Relaxed structures: Mg3Rh3In

The amount of Co in Mg3Rh3In was varied, by putting it in place of one Rh atom in cells of 28 and 14 atoms. In each cell the atoms and the lattice relaxed.

Mg3Rh3In (R-3m), relaxed in HSE12s:
{"group": "R-3m", "cell": {"a": 8.774, "c": 5.339}, "sites": [["In", "3b", 0, 0, 0.5], ["Mg", "9d", 0, 0.5, 0.5], ["Rh", "9e", 0, 0.5, 0]]}

Co substituting for Rh in Mg3Rh3In (R-3m), 8.33% Co, relaxed in r2SCAN:
{"group": "C2/m", "cell": {"a": 15.165, "b": 8.8, "c": 8.736, "beta": 125.12}, "sites": [["Co", "2a", 0, 0, 0], ["In", "4i", 0.1248, 0.5, 0.8756], ["In", "4i", 0.125, 0, 0.368], ["Mg", "4i", 0.1246, 0.5, 0.3745], ["Mg", "4i", 0.1251, 0, 0.8765], ["Mg", "8j", 0.1243, 0.2491, 0.6238], ["Mg", "8j", 0.1253, 0.2494, 0.1252], ["Rh", "2d", 0, 0.5, 0.5], ["Rh", "4e", 0.25, 0.25, 0], ["Rh", "4f", 0.25, 0.25, 0.5], ["Rh", "4i", 0.2491, 0, 0.7476], ["Rh", "8j", 0.0006, 0.2481, 0.7534]]}

Co substituting for Rh in Mg3Rh3In (R-3m), 8.33% Co, relaxed in PBEsol:
{"group": "C2/m", "cell": {"a": 15.122, "b": 8.763, "c": 8.717, "beta": 125.13}, "sites": [["Co", "2d", 0, 0.5, 0.5], ["In", "4i", 0.1248, 0, 0.874], ["In", "4i", 0.1249, 0.5, 0.3816], ["Mg", "4i", 0.1246, 0, 0.3747], ["Mg", "4i", 0.1251, 0.5, 0.8737], ["Mg", "8j", 0.1243, 0.2509, 0.1248], ["Mg", "8j", 0.1252, 0.2506, 0.6253], ["Rh", "2a", 0, 0, 0], ["Rh", "4e", 0.25, 0.25, 0], ["Rh", "4f", 0.25, 0.25, 0.5], ["Rh", "4i", 0.2491, 0.5, 0.2506], ["Rh", "8j", 0.0005, 0.2517, 0.748]]}

Co substituting for Rh in Mg3Rh3In (R-3m), 8.33% Co, relaxed in HSE06:
{"group": "C2/m", "cell": {"a": 15.134, "b": 8.791, "c": 8.728, "beta": 125.1}, "sites": [["Co", "2a", 0, 0, 0], ["In", "4i", 0.1246, 0, 0.3682], ["In", "4i", 0.1248, 0.5, 0.8753], ["Mg", "4i", 0.1245, 0, 0.876], ["Mg", "4i", 0.1249, 0.5, 0.3749], ["Mg", "8j", 0.1245, 0.2492, 0.6241], ["Mg", "8j", 0.1249, 0.2493, 0.1248], ["Rh", "2d", 0, 0.5, 0.5], ["Rh", "4e", 0.25, 0.25, 0], ["Rh", "4f", 0.25, 0.25, 0.5], ["Rh", "4i", 0.2492, 0, 0.7482], ["Rh", "8j", 0.0004, 0.2482, 0.7532]]}

Co substituting for Rh in Mg3Rh3In (R-3m), 16.7% Co, relaxed in r2SCAN:
{"group": "C2/m", "cell": {"a": 8.699, "b": 8.796, "c": 6.189, "beta": 90.18}, "sites": [["Co", "2c", 0, 0, 0.5], ["In", "4i", 0.2434, 0, 0.7495], ["Mg", "4i", 0.2484, 0, 0.2506], ["Mg", "8j", 0.0006, 0.2503, 0.251], ["Rh", "2b", 0, 0.5, 0], ["Rh", "4e", 0.25, 0.25, 0], ["Rh", "4f", 0.25, 0.25, 0.5]]}

Co substituting for Rh in Mg3Rh3In (R-3m), 16.7% Co, relaxed in PBEsol:
{"group": "C2/m", "cell": {"a": 8.681, "b": 8.758, "c": 6.17, "beta": 90.28}, "sites": [["Co", "2c", 0, 0, 0.5], ["In", "4i", 0.2438, 0, 0.7495], ["Mg", "4i", 0.2484, 0, 0.2506], ["Mg", "8j", 0.0005, 0.2503, 0.251], ["Rh", "2b", 0, 0.5, 0], ["Rh", "4e", 0.25, 0.25, 0], ["Rh", "4f", 0.25, 0.25, 0.5]]}

Co substituting for Rh in Mg3Rh3In (R-3m), 16.7% Co, relaxed in HSE06:
{"group": "C2/m", "cell": {"a": 8.693, "b": 8.786, "c": 6.172, "beta": 90.1}, "sites": [["Co", "2c", 0, 0, 0.5], ["In", "4i", 0.2436, 0, 0.7487], ["Mg", "4i", 0.248, 0, 0.2513], ["Mg", "8j", 0.0005, 0.2499, 0.2516], ["Rh", "2b", 0, 0.5, 0], ["Rh", "4e", 0.25, 0.25, 0], ["Rh", "4f", 0.25, 0.25, 0.5]]}

Co substituting for Rh in Mg3Rh3In (R-3m), 16.7% Co, relaxed in HSE12s (doubtful: the run may have ended in a false, metastable or unconverged electronic or spin state):
{"group": "C2/m", "cell": {"a": 8.714, "b": 8.792, "c": 6.183, "beta": 90.22}, "sites": [["Co", "2c", 0, 0, 0.5], ["In", "4i", 0.2473, 0, 0.2498], ["Mg", "4i", 0.248, 0.5, 0.2492], ["Mg", "8j", 0.0003, 0.2537, 0.7512], ["Rh", "2b", 0, 0.5, 0], ["Rh", "4e", 0.25, 0.25, 0], ["Rh", "4f", 0.25, 0.25, 0.5]]}
